Computed properties of PtPd2Bi3 (R-3c)

The starting structure is that of BiPd (P6_3/mmc), with 1/3 of the Pd replaced by Pt in one ordered arrangement.

How was it computed?
VASP relaxed the cell in PBEsol, with PBE PAW potentials (Pd, Pt, Bi_d), a 450 eV cutoff, Gaussian smearing of 0.1 eV. A copy was also relaxed with the machine-learned potential PET-OMAD-S.

Computing times, on virtual CPUs of a shared server
Method | k-points | One run
PBEsol (VASP) | 6×6×6 | 6.4 min on 1 CPU
PET-OMAD-S | n/a | under 1 s on 1 CPU
One run is the wall time to compute the 12-atom cell from scratch, at fixed geometry with those k-points, plus any analysis of its bands, orbitals and charges, which differs between methods.

The density of states is a broadened average over interpolated bands, and can be 20% or more from the value at the Fermi level itself. PBEsol: This metal's shear constants change too much with the k-mesh or smearing to give.

Where are the atoms?
data_PtPd2Bi3
_symmetry_space_group_name_H-M 'R-3c'
_symmetry_Int_Tables_number 167
_cell_length_a 7.447
_cell_length_b 7.447
_cell_length_c 16.699
_cell_angle_alpha 90
_cell_angle_beta 90
_cell_angle_gamma 120
loop_
_atom_site_label
_atom_site_fract_x
_atom_site_fract_y
_atom_site_fract_z
Pd1 0 0 0.1669
Pt1 0 0 0
Bi1 0 0.6674 0.25

What is known of its stability?
At 0 K, PBEsol finds no imaginary vibration at the zone centre.

What does the calculation predict?
Property | Method and value
Formation energy (eV/atom) | PBEsol gives −0.296, PET-OMAD-S gives −0.306
Volume per atom (Å³) | PBEsol gives 22.28, PET-OMAD-S gives 22.23
Bulk modulus (GPa) | PBEsol gives 112, PET-OMAD-S gives 102
Density of states within 0.4 eV of E_F (states/eV per atom) | PBEsol gives 0.50
Highest phonon at Γ (cm⁻¹) | PBEsol gives 188, PET-OMAD-S gives 179

It has no band gap in PBEsol, and the states at the Fermi level are mainly Pd d and Bi p.